Relaxed structures: Sc2InGaAl2N6

In Sc2InGaAl2N6, every Al atom was replaced by B or Y. Each began in the structure of Sc2InGaAl2N6, and the atoms and the lattice relaxed within its symmetry.

Sc2InGaAl2N6 (C2), relaxed in PBEsol (VASP):
{"group": "C2", "cell": {"a": 10.169, "b": 9.221, "c": 5.327, "beta": 99.69}, "sites": [["Al", "2a", 0, 0.0851, 0], ["Al", "2b", 0, 0.5772, 0.5], ["Al", "4c", 0.2494, 0.0855, 0.7521], ["Ga", "4c", 0.246, 0.4243, 0.7454], ["In", "2a", 0, 0.7508, 0], ["In", "2b", 0, 0.9161, 0.5], ["N", "4c", 0.1264, 0.4265, 0.3787], ["N", "4c", 0.1264, 0.2387, 0.8735], ["N", "4c", 0.1266, 0.5767, 0.8661], ["N", "4c", 0.1283, 0.7341, 0.3744], ["N", "4c", 0.1291, 0.0825, 0.3722], ["N", "4c", 0.131, 0.9348, 0.8914], ["Sc", "2a", 0, 0.4165, 0], ["Sc", "2b", 0, 0.2471, 0.5], ["Sc", "4c", 0.2483, 0.7505, 0.7511]]}

Sc2InGaY2N6 (C2), relaxed in PBEsol (VASP):
{"group": "C2", "cell": {"a": 10.838, "b": 9.693, "c": 5.694, "beta": 99.26}, "sites": [["Ga", "4c", 0.2433, 0.4055, 0.7722], ["In", "2a", 0, 0.7497, 0], ["In", "2b", 0, 0.9217, 0.5], ["N", "4c", 0.1166, 0.4116, 0.3588], ["N", "4c", 0.1231, 0.0958, 0.375], ["N", "4c", 0.1253, 0.2564, 0.8773], ["N", "4c", 0.1324, 0.5767, 0.867], ["N", "4c", 0.1336, 0.9073, 0.8875], ["N", "4c", 0.134, 0.7659, 0.3768], ["Sc", "2a", 0, 0.4145, 0], ["Sc", "2b", 0, 0.2548, 0.5], ["Sc", "4c", 0.2433, 0.2482, 0.2488], ["Y", "2a", 0, 0.0777, 0], ["Y", "2b", 0, 0.5854, 0.5], ["Y", "4c", 0.2498, 0.0808, 0.746]]}
